Relaxed structures: Cs2SnBr2I4

Films of Cs2SnBr2I4 with (110) faces were cut to different thicknesses. Each has the bulk's composition, and bare surfaces. Indices refer to the conventional cell of the ordered crystal (Imm2). On the cubic axes of the simpler crystal in which Br and I aren't told apart, (110) is of the type {111}. The in-plane lattice was held at the bulk's, and all atoms relaxed.

The (110) surface of Cs2SnBr2I4 (Imm2), 6.6 Å film, relaxed in PBEsol (VASP):
9
Lattice="8.0103 0 0 -4.0052 6.969 0 0 0 16.3161" pbc="T T F"
I 3.977 0.022 6.445
I 1.96 3.502 6.494
Br -1.937 3.571 6.695
Cs 0.03 0.019 6.79
Sn -0.05 4.699 8.158
Cs 4.035 2.41 9.526
Br -1.937 5.827 9.621
I 1.96 5.895 9.822
I -0.028 2.406 9.872

The (110) surface of Cs2SnBr2I4 (Imm2), 13.2 Å film, relaxed in PBEsol (VASP):
18
Lattice="8.0103 0 0 -4.0052 6.969 0 0 0 22.9049" pbc="T T F"
I 3.981 0.043 6.44
I 1.956 3.475 6.49
Br -1.99 3.596 6.737
Cs -3.949 6.964 6.801
Sn -0.049 4.707 8.115
Br -1.873 5.849 9.674
Cs 3.986 2.371 9.77
I 1.972 5.883 9.789
I -0.029 2.434 9.867
I 3.976 4.693 13.038
I 5.977 1.244 13.116
Cs -0.019 4.756 13.135
Br 2.132 1.278 13.231
Sn 3.956 2.42 14.79
Cs 0.056 0.163 16.104
Br 2.015 3.531 16.168
I -2.049 3.652 16.415
I 3.981 0.115 16.465

The (110) surface of Cs2SnBr2I4 (Imm2), 19.8 Å film, relaxed in PBEsol (VASP):
27
Lattice="8.0103 0 0 -4.0052 6.969 0 0 0 29.4938" pbc="T T F"
I 3.992 0.048 6.439
I 1.941 3.464 6.475
Br -2.009 3.62 6.735
Cs -3.938 6.945 6.793
Sn -0.05 4.708 8.106
Br -1.858 5.862 9.677
Cs 3.98 2.361 9.775
I 1.983 5.864 9.78
I -0.044 2.431 9.853
I 3.982 4.711 13.031
I 5.983 1.215 13.117
Cs -0.011 4.741 13.114
Br 2.091 1.304 13.264
Sn 3.962 2.428 14.747
Br 2.091 3.552 16.23
Cs -0.011 0.116 16.379
I -2.027 3.642 16.377
I 3.982 0.146 16.463
I -0.044 2.425 19.641
Cs 3.98 2.496 19.718
I -2.022 5.962 19.714
Br 2.147 5.964 19.817
Sn -0.05 0.149 21.388
Cs 0.067 4.881 22.701
Br 6.002 1.237 22.758
I 1.941 1.393 23.019
I 3.992 4.809 23.055
